Relaxed structures: Ge4SSe3

In Ge4SSe3, a fraction x of the Se atoms was replaced by Te. Every composition used one cell of 8 atoms with 3 of these sites, and the atoms and the lattice relaxed.

Ge4STeSe2 (Pm), relaxed in rVV10:
{"group": "Pm", "cell": {"a": 4.581, "b": 3.974, "c": 11.33, "beta": 90.59}, "sites": [["Ge", "1a", 0.6163, 0, 0.6185], ["Ge", "1a", 0.922, 0, 0.1457], ["Ge", "1b", 0.1271, 0.5, 0.8654], ["Ge", "1b", 0.3407, 0.5, 0.3863], ["S", "1a", 0.9998, 0, 0.359], ["Se", "1a", 0.5038, 0, 0.8436], ["Se", "1b", 0.9926, 0.5, 0.6392], ["Te", "1b", 0.4976, 0.5, 0.1423]]}

Ge4STe2Se (Pm), relaxed in rVV10:
{"group": "Pm", "cell": {"a": 4.613, "b": 4.061, "c": 11.575, "beta": 90.73}, "sites": [["Ge", "1a", 0.576, 0, 0.6292], ["Ge", "1a", 0.9264, 0, 0.1431], ["Ge", "1b", 0.1405, 0.5, 0.8744], ["Ge", "1b", 0.3425, 0.5, 0.3772], ["S", "1a", 0.007, 0, 0.351], ["Se", "1a", 0.5088, 0, 0.851], ["Te", "1b", 0.5065, 0.5, 0.1398], ["Te", "1b", 0.9923, 0.5, 0.6344]]}

Ge4STe3 (Pm), relaxed in rVV10:
{"group": "Pm", "cell": {"a": 4.417, "b": 4.179, "c": 12.177, "beta": 94.85}, "sites": [["Ge", "1a", 0.7055, 0, 0.6301], ["Ge", "1a", 0.7492, 0, 0.1514], ["Ge", "1b", 0.1702, 0.5, 0.3768], ["Ge", "1b", 0.2215, 0.5, 0.8851], ["S", "1a", 0.8137, 0, 0.3584], ["Te", "1a", 0.7792, 0, 0.8646], ["Te", "1b", 0.2585, 0.5, 0.6127], ["Te", "1b", 0.3023, 0.5, 0.1208]]}
